Cubic NbVMo2 from first principles

The starting structure is a calculated one from the Alexandria database (agm001100412).

r2SCAN: meta-GGA DFT (our DFT code), gave the structure
HSE06: hybrid DFT (our DFT code), relaxed for itself

Computing times, on virtual CPUs of a shared AMD EPYC server
Method | k-points | One run
r2SCAN (our DFT code) | 11×11×11 | 21 s on 1 CPU
OFR2 (VASP) | 11×11×11 | not given
r2SCAN+SOC (our DFT code) | 11×11×11 | 33 s on 1 CPU
HSE06 (our DFT code) | 9×9×9 | 28 s on 4 CPUs
One run is the wall time to compute the 4-atom cell from scratch, at fixed geometry with those k-points, plus any analysis of its bands, orbitals and charges, which differs between methods.

The plasma energy is the unscreened one, from the bands' slopes on the Fermi surface, which was sampled on a fine grid of its own, and not on the k-mesh. It is not the plasmon's energy, which is shifted by transitions between bands. Among metals that have been measured, Drude fits to optical data mostly come within 10% of such values for simple and noble metals. They are up to about 40% lower for transition metals and their compounds, and lower still for strongly correlated ones. The resistivity is only the part that phonons cause in a perfect, ordered crystal, by the Boltzmann equation with harmonic phonons and no thermal expansion. ABINIT's is scaled to our DFT code's PBEsol plasma energy. In tests, half of 74 compounds measured 1.1 to 2 times r2SCAN's value, or 1.2 to 2.1 times PBEsol's, in part from their defects. A quarter measured more, carbides often several times as much, and a few about a third less than was computed. HSE06 tends to make a metal's bands too wide and its moments too large, so a GGA is often nearer to measurement.

{"space_group": "Fm-3m (No. 225)", "abc_angstrom": [6.282, 6.282, 6.282], "angles": [90, 90, 90], "sites": [["V", "4b", 0, 0, 0.5], ["Nb", "4a", 0, 0, 0], ["Mo", "8c", 0.25, 0.25, 0.25]]}

Method | Formation energy (eV/atom) | Volume per atom (Å³) | Resistivity from phonons at 300 K (mean over directions), in μΩ cm | Drude plasma energy (mean over directions), in eV
r2SCAN | −0.098 | 15.50 | 6.0 | 7.75
HSE06 | −0.098 | 15.25 | n/a | n/a

It has no band gap in r2SCAN, and the states at the Fermi level are mainly Mo d and V d. It has none in HSE06 either.

At 0 K, r2SCAN finds no imaginary vibration in a supercell of 256 atoms.